Relaxed structures: Fe9Co5Ni2

A uniaxial stress strained Fe9Co5Ni2 along [100]. Positive strain is tensile. The atoms and the rest of the lattice relaxed, so that the only stress is the imposed one.

Fe9Co5Ni2 (P4/mmm), -1.2% uniaxial strain along [100], spin-polarized, relaxed in PBEsol (VASP):
{"group": "Pmmm", "cell": {"a": 5.523, "b": 5.612, "c": 5.673}, "sites": [["Co", "1b", 0.5, 0, 0], ["Co", "1c", 0, 0, 0.5], ["Co", "1d", 0.5, 0, 0.5], ["Co", "1e", 0, 0.5, 0], ["Co", "1g", 0, 0.5, 0.5], ["Fe", "8A", 0.2488, 0.2485, 0.25], ["Fe", "1a", 0, 0, 0], ["Ni", "1f", 0.5, 0.5, 0], ["Ni", "1h", 0.5, 0.5, 0.5]]}

Fe9Co5Ni2 (P4/mmm), -2.4% uniaxial strain along [100], spin-polarized, relaxed in PBEsol (VASP):
{"group": "Pmmm", "cell": {"a": 5.456, "b": 5.633, "c": 5.707}, "sites": [["Co", "1b", 0.5, 0, 0], ["Co", "1c", 0, 0, 0.5], ["Co", "1d", 0.5, 0, 0.5], ["Co", "1e", 0, 0.5, 0], ["Co", "1g", 0, 0.5, 0.5], ["Fe", "8A", 0.2491, 0.2484, 0.25], ["Fe", "1a", 0, 0, 0], ["Ni", "1f", 0.5, 0.5, 0], ["Ni", "1h", 0.5, 0.5, 0.5]]}

Fe9Co5Ni2 (P4/mmm), -3.6% uniaxial strain along [100], spin-polarized, relaxed in PBEsol (VASP):
{"group": "Pmmm", "cell": {"a": 5.389, "b": 5.653, "c": 5.741}, "sites": [["Co", "1b", 0.5, 0, 0], ["Co", "1c", 0, 0, 0.5], ["Co", "1d", 0.5, 0, 0.5], ["Co", "1e", 0, 0.5, 0], ["Co", "1g", 0, 0.5, 0.5], ["Fe", "8A", 0.2493, 0.2484, 0.25], ["Fe", "1a", 0, 0, 0], ["Ni", "1f", 0.5, 0.5, 0], ["Ni", "1h", 0.5, 0.5, 0.5]]}

Fe9Co5Ni2 (P4/mmm), -3.6% uniaxial strain along [100], other dimensions held, spin-polarized, relaxed in PBEsol (VASP):
{"group": "Pmmm", "cell": {"a": 5.389, "b": 5.59, "c": 5.641}, "sites": [["Co", "1b", 0.5, 0, 0], ["Co", "1c", 0, 0, 0.5], ["Co", "1d", 0.5, 0, 0.5], ["Co", "1e", 0, 0.5, 0], ["Co", "1g", 0, 0.5, 0.5], ["Fe", "8A", 0.2492, 0.2484, 0.2499], ["Fe", "1a", 0, 0, 0], ["Ni", "1f", 0.5, 0.5, 0], ["Ni", "1h", 0.5, 0.5, 0.5]]}
